Relaxed structures: SrZnSn2

Films of SrZnSn2 were cut with (010) or (110) faces. Each has the bulk's composition, and bare surfaces. Indices refer to the conventional cell of the ordered crystal (P21/m). The in-plane lattice was held at the bulk's, and all atoms relaxed.

The (010) surface of SrZnSn2 (P21/m), 13.5 Å film, relaxed in r2SCAN:
24
Lattice="10.0102 -0.0498 0 -1.1954 4.8483 0 0 0 24.2821" pbc="T T F"
Sn -0.109 2.527 6.133
Sn 4.622 1.089 6.524
Sr 6.828 4.228 6.542
Zn 2.395 3.154 6.676
Sr 1.828 0.484 8.644
Sn 8.722 2.052 8.683
Sn 4.147 3.658 8.679
Zn 6.126 1.586 8.787
Zn 2.688 3.123 10.913
Sn 0.086 2.905 11.009
Sr 6.877 4.251 11.009
Sn 4.664 1.094 11.076
Sn 4.151 3.705 13.206
Sr 1.937 0.547 13.273
Sn 8.728 1.894 13.273
Zn 6.127 1.676 13.369
Zn 2.689 3.213 15.495
Sn 4.667 1.14 15.603
Sn 0.093 2.746 15.599
Sr 6.987 4.314 15.638
Zn 6.42 1.645 17.606
Sr 1.987 0.571 17.74
Sn 4.193 3.709 17.758
Sn 8.924 2.271 18.149

The (010) surface of SrZnSn2 (P21/m), 13.5 Å film, relaxed in PBEsol:
24
Lattice="9.9343 0.0017 0 -1.1621 4.7157 0 0 0 24.2821" pbc="T T F"
Sn -0.072 2.467 6.143
Sn 4.594 1.097 6.502
Zn 2.445 3.083 6.641
Sr 6.782 4.143 6.58
Sr 1.847 0.486 8.655
Sn 8.698 2.027 8.691
Sn 4.121 3.577 8.717
Zn 6.115 1.579 8.768
Zn 2.656 3.051 10.944
Sn 0.074 2.881 11.019
Sr 6.83 4.167 10.993
Sn 4.64 1.097 11.066
Sn 4.132 3.621 13.216
Sr 1.942 0.55 13.289
Zn 6.116 1.666 13.338
Sn 8.698 1.836 13.263
Zn 2.657 3.138 15.514
Sn 4.651 1.14 15.565
Sn 0.075 2.691 15.591
Sr 6.926 4.232 15.627
Zn 6.327 1.634 17.641
Sr 1.99 0.575 17.702
Sn 4.178 3.62 17.78
Sn 8.844 2.251 18.139

The (110) surface of SrZnSn2 (P21/m), 9.8 Å film, relaxed in r2SCAN:
24
Lattice="10.0102 -0.036 0 -1.1954 6.6214 0 0 0 22.1689" pbc="T T F"
Sn 0.281 3.885 6.791
Sr 2.17 0.974 6.923
Zn 2.739 4.558 7.105
Sn 4.898 2.965 7.712
Sn 5.5 -0.011 7.809
Sn 8.761 5.515 8.496
Sr 8.162 1.97 8.794
Zn 6.24 4.95 8.996
Zn 3.902 1.271 9.827
Sr 1.951 4.214 10.153
Sn 1.43 0.559 10.347
Sn 4.674 6.281 11.021
Sn 5.302 3.169 11.148
Sn -0.268 2.305 11.822
Sr 8.026 5.236 12.015
Zn 7.27 1.558 12.342
Zn 3.736 4.5 13.173
Sr 3.01 0.858 13.375
Sn 1.215 3.935 13.672
Sn 5.671 2.84 14.36
Sn 5.079 6.485 14.457
Zn 7.237 4.892 15.064
Sr 9.002 1.854 15.246
Sn -0.315 5.601 15.378

The (110) surface of SrZnSn2 (P21/m), 9.8 Å film, relaxed in PBEsol:
24
Lattice="9.9343 0.0012 0 -1.1621 6.5276 0 0 0 22.1689" pbc="T T F"
Sn 0.269 3.754 6.859
Sr 2.172 0.934 6.981
Zn 2.709 4.469 7.123
Sn 4.871 2.943 7.743
Sn 4.298 6.492 7.82
Sn 8.7 5.479 8.499
Sr 8.074 1.948 8.85
Zn 6.214 4.902 9.051
Zn 3.857 1.246 9.811
Sr 1.982 4.149 10.156
Sn 1.421 0.513 10.383
Sn 4.657 6.233 11.038
Sn 5.278 3.126 11.131
Sn -0.258 2.317 11.786
Sr 7.954 5.21 12.013
Zn 7.24 1.586 12.358
Zn 3.722 4.458 13.118
Sr 3.023 0.883 13.319
Sn 1.235 3.88 13.67
Sn 5.637 2.867 14.349
Sn 5.064 6.416 14.426
Zn 7.226 4.89 15.046
Sr 8.926 1.898 15.188
Sn -0.268 5.604 15.31
